Relaxed structures: TaMnIrNi

In TaMnIrNi, every Mn atom was replaced by Cr, Fe or Co. Each began in the structure of TaMnIrNi, and the atoms and the lattice relaxed within its symmetry.

TaMnIrNi (Pmmm), spin-polarized, relaxed in LDA (doubtful):
{"group": "Pmmm", "cell": {"a": 3.659, "b": 3.685, "c": 3.779}, "sites": [["Ir", "1g", 0, 0.5, 0.5], ["Mn", "1f", 0.5, 0.5, 0], ["Ni", "1d", 0.5, 0, 0.5], ["Ta", "1a", 0, 0, 0]]}

TaCrIrNi (Pmmm), spin-polarized, relaxed in LDA:
{"group": "Pmmm", "cell": {"a": 3.646, "b": 3.74, "c": 3.786}, "sites": [["Cr", "1f", 0.5, 0.5, 0], ["Ir", "1g", 0, 0.5, 0.5], ["Ni", "1d", 0.5, 0, 0.5], ["Ta", "1a", 0, 0, 0]]}

TaCrIrNi (Pmmm), spin-polarized, relaxed in r2SCAN (doubtful):
{"group": "Pmmm", "cell": {"a": 3.767, "b": 3.785, "c": 3.873}, "sites": [["Cr", "1g", 0, 0.5, 0.5], ["Ir", "1f", 0.5, 0.5, 0], ["Ni", "1d", 0.5, 0, 0.5], ["Ta", "1a", 0, 0, 0]]}

TaFeIrNi (Pmmm), spin-polarized, relaxed in LDA (doubtful):
{"group": "Pmmm", "cell": {"a": 3.646, "b": 3.682, "c": 3.762}, "sites": [["Fe", "1f", 0.5, 0.5, 0], ["Ir", "1g", 0, 0.5, 0.5], ["Ni", "1d", 0.5, 0, 0.5], ["Ta", "1a", 0, 0, 0]]}

TaFeIrNi (Pmmm), spin-polarized, relaxed in r2SCAN (doubtful):
{"group": "Pmmm", "cell": {"a": 3.739, "b": 3.773, "c": 3.779}, "sites": [["Fe", "1d", 0.5, 0, 0.5], ["Ir", "1g", 0, 0.5, 0.5], ["Ni", "1f", 0.5, 0.5, 0], ["Ta", "1a", 0, 0, 0]]}

TaCoIrNi (Pmmm), spin-polarized, relaxed in LDA:
{"group": "Pmmm", "cell": {"a": 3.642, "b": 3.658, "c": 3.755}, "sites": [["Co", "1f", 0.5, 0.5, 0], ["Ir", "1d", 0.5, 0, 0.5], ["Ni", "1g", 0, 0.5, 0.5], ["Ta", "1a", 0, 0, 0]]}

TaCoIrNi (Pmmm), spin-polarized, relaxed in r2SCAN:
{"group": "Pmmm", "cell": {"a": 3.695, "b": 3.733, "c": 3.779}, "sites": [["Co", "1f", 0.5, 0.5, 0], ["Ir", "1d", 0.5, 0, 0.5], ["Ni", "1g", 0, 0.5, 0.5], ["Ta", "1a", 0, 0, 0]]}
